Mg2Cd2Hg2S4TeSe (Cm)

This crystal was built from MgCd2S2Te (Imm2; itself made from CdS by substitution) by replacing 50% of the Te by Se in an ordered pattern, then making a 1 + 1 superlattice of Cd and Hg (001) planes (on the ordered crystal's own axes).

How was it computed?
HSE06: hybrid DFT (VASP), gave the structure
r2SCAN: meta-GGA DFT (VASP), relaxed for itself

Computing times, on virtual CPUs of a shared Intel Xeon server
Method | k-points | One run
HSE06 (VASP) | 2×2×2 | 3.8 min on 4 CPUs
r2SCAN (VASP) | 5×5×4 | 5.1 min on 4 CPUs
LMBJ (VASP) | 5×5×4 | 6.8 min on 2 CPUs
r2SCAN+rVV10 (VASP) | 5×5×4 | 10 min on 2 CPUs
B1WC (VASP) | 3×3×2 | 2.1 min on 16 CPUs
One run is the wall time to compute the 12-atom cell from scratch, at fixed geometry with those k-points, plus any analysis of its bands, orbitals and charges, which differs between methods. Semilocal runs correct the energies, forces and stresses of HSE06 (VASP) for a coarse k-mesh, and a single run's time leaves them out.

Spin-orbit coupling is left out of the properties listed below, though the crystal holds Hg and Te. The formation energy's elemental references include the S8 molecule. The HSE06 k-mesh is coarse, which can put its gap about 0.05 eV off.

Where are the atoms?
data_Mg2Cd2Hg2S4TeSe
_symmetry_space_group_name_H-M 'Cm'
_symmetry_Int_Tables_number 8
_cell_length_a 7.339
_cell_length_b 12.67
_cell_length_c 7.331
_cell_angle_alpha 90
_cell_angle_beta 109.25
_cell_angle_gamma 90
loop_
_atom_site_label
_atom_site_fract_x
_atom_site_fract_y
_atom_site_fract_z
Mg1 0.5255 0 0.9981
Mg2 0.0036 0 0.4747
S1 0.1224 0.337 0.8789
S2 0.1208 0.1658 0.3775
Hg1 0.4955 0.1691 0.5048
Cd1 0.4906 0.3218 0.0072
Se1 0.6323 0 0.3693
Te1 0.1298 0 0.8711

What does the calculation predict?
Property | Method and value
Band gap (eV) | HSE06 gives 1.64, r2SCAN gives 1.10
Formation energy (eV/atom) | HSE06 gives −0.760, r2SCAN gives −0.784
Volume per atom (Å³) | HSE06 gives 26.82, r2SCAN gives 26.81

In HSE06 the gap is direct in this ordered cell; the valence edge is mainly S p and Te p; the conduction edge is mainly Hg s and S s. PBEsol in the program VASP disagrees on the band gap, giving 0.64 eV.

What is known of its stability?
At 0 K, the machine-learned potential PET-OMat-S finds no imaginary vibration at the zone centre.